Relaxed structures: NbW2MoC4

In NbW2MoC4, every W atom was replaced by Ti, Hf or Ta. Each began in the structure of NbW2MoC4, and the atoms and the lattice relaxed within its symmetry.

NbHf2MoC4 (Cmm2), held on the lattice of NbW2MoC4, relaxed in PBE (GPAW):
{"group": "Cmm2", "cell": {"a": 5.7, "b": 5.897, "c": 5.108}, "sites": [["C", "4c", 0.25, 0.25, 0.0193], ["C", "4d", 0.2401, 0, 0.4811], ["Hf", "4e", 0, 0.2507, 0.6646], ["Mo", "2a", 0, 0, 0.1669], ["Nb", "2b", 0, 0.5, 0.1697]]}
